Relaxed structures: AlN

The outermost plane of Al on both faces of a (10-10) film of AlN was replaced by Sc, Ga or In. The film has 20 atoms in its cell. They relaxed, at the in-plane lattice that an earlier step gave it.

A (10-10) film of AlN, about 14 Å thick, relaxed in PBE (VASP):
20
Lattice="3.1318 0 0 0 5.0251 0 0 0 24.7409" pbc="T T F"
N 1.566 4.398 6.554
Al 1.566 2.637 6.77
Al 0 4.986 7.324
N 0 1.877 7.397
N 0 4.421 9.217
Al 0 2.518 9.253
N 1.566 1.904 10.114
Al 1.566 5.007 10.099
Al 1.566 2.506 11.929
N 1.566 4.42 11.921
N 0 1.907 12.82
Al 0 5.019 12.812
Al 0 2.494 14.642
N 0 4.416 14.626
Al 1.566 0.006 15.488
N 1.566 1.909 15.524
N 1.566 4.389 17.344
Al 1.566 2.473 17.417
Al 0 0.125 17.971
N 0 1.886 18.187

A (10-10) film of AlN, about 14 Å thick, with Sc for the outermost Al, relaxed in PBE (VASP):
20
Lattice="3.1318 0 0 0 5.0251 0 0 0 24.6579" pbc="T T F"
Sc 1.566 2.458 6.292
N 1.566 4.476 6.396
Al 0 4.97 7.305
N 0 1.89 7.407
Al 0 2.528 9.198
N 0 4.434 9.155
Al 1.566 0.008 10.053
N 1.566 1.923 10.086
Al 1.566 2.523 11.891
N 1.566 4.438 11.867
Al 0 0.01 12.767
N 0 1.926 12.791
Al 0 2.52 14.605
N 0 4.436 14.572
Al 1.566 0.016 15.459
N 1.566 1.922 15.503
N 1.566 4.403 17.251
Al 1.566 2.457 17.353
N 0 1.964 18.262
Sc 0 4.97 18.366

A (10-10) film of AlN, about 14 Å thick, with Ga for the outermost Al, relaxed in PBE (VASP):
20
Lattice="3.1318 0 0 0 5.0251 0 0 0 24.6579" pbc="T T F"
N 1.566 4.464 6.463
Ga 1.566 2.659 6.669
Al 0 4.994 7.276
N 0 1.853 7.388
Al 0 2.509 9.218
N 0 4.408 9.162
N 1.566 1.891 10.08
Al 1.566 4.996 10.051
Al 1.566 2.492 11.892
N 1.566 4.407 11.873
N 0 1.894 12.785
Al 0 5.005 12.766
Al 0 2.483 14.607
N 0 4.404 14.578
Al 1.566 5.021 15.44
N 1.566 1.896 15.495
N 1.566 4.366 17.27
Al 1.566 2.481 17.382
Ga 0 0.146 17.989
N 0 1.952 18.195

A (10-10) film of AlN, about 14 Å thick, with In for the outermost Al, relaxed in PBE (VASP):
20
Lattice="3.1318 0 0 0 5.0251 0 0 0 24.6579" pbc="T T F"
In 1.566 2.533 6.276
N 1.566 4.621 6.329
Al 0 4.995 7.281
N 0 1.82 7.466
N 0 4.401 9.137
Al 0 2.506 9.217
Al 1.566 5.003 10.039
N 1.566 1.893 10.097
Al 1.566 2.493 11.9
N 1.566 4.408 11.857
N 0 1.896 12.801
Al 0 5.006 12.757
Al 0 2.49 14.619
N 0 4.405 14.561
Al 1.566 5.018 15.441
N 1.566 1.889 15.521
N 1.566 4.333 17.192
Al 1.566 2.482 17.377
N 0 2.108 18.329
In 0 0.02 18.382
